CGe13Si2 (P3m1)

CGe13Si2 was built from SnGe13Si2 (P3m1; itself made from Ge by substitution) by replacing Sn by C.

r2SCAN: meta-GGA DFT (VASP), gave the structure
PET-OMAD-S: machine-learned potential, relaxed for itself

Computing times, on virtual CPUs of a shared Intel Xeon server
Method | k-points | One run
r2SCAN (VASP) | 9×9×1 | not given
r2SCAN (GPAW) | 9×9×1 | 3.2 min on 6 CPUs
TASK (VASP) | 9×9×1 | not given
HSE06 (VASP) | 8×8×1 | not given
PET-OMAD-S | n/a | under 1 s on 1 CPU
One run is the wall time to compute the 16-atom cell from scratch, at fixed geometry with those k-points, plus any analysis of its bands, orbitals and charges, which differs between methods. HSE06 (VASP) takes its exact exchange from every second k-point along each axis.

The formation energy's elemental references include diamond-cubic C. The density of states is a broadened average over interpolated bands, and can be 20% or more from the value at the Fermi level itself.

The crystal is trigonal (P3m1). Its primitive cell in POSCAR format:
CGe13Si2
1.0
3.9 0 0
-1.95 3.3775 0
0 0 25.6401
Si Ge C
2 13 1
Direct
0.3333 0.6667 0.1715
0 0 0.7873
0 0 0.2029
0 0 0.2984
0 0 0.4625
0 0 0.0433
0.6667 0.3333 0.3323
0.6667 0.3333 0.4283
0.3333 0.6667 0.0773
0 0 0.6935
0 0 0.9482
0 0 0.5574
0.6667 0.3333 0.8182
0.6667 0.3333 0.9145
0.3333 0.6667 0.593
0.3333 0.6667 0.6715

Formation energy (eV/atom): r2SCAN gives 0.191, PET-OMAD-S gives 0.177
Volume per atom (Å³): r2SCAN gives 21.11, PET-OMAD-S gives 20.96
Bulk modulus (GPa): PET-OMAD-S gives 73
Density of states within 0.4 eV of E_F (states/eV per atom): r2SCAN gives 0.06

It has no band gap in r2SCAN, and the states at the Fermi level are mainly Ge p. It has none in HSE06 either.

At 0 K, PET-OMAD-S finds no imaginary vibration in a supercell of 64 atoms. In r2SCAN it is unstable against its elements.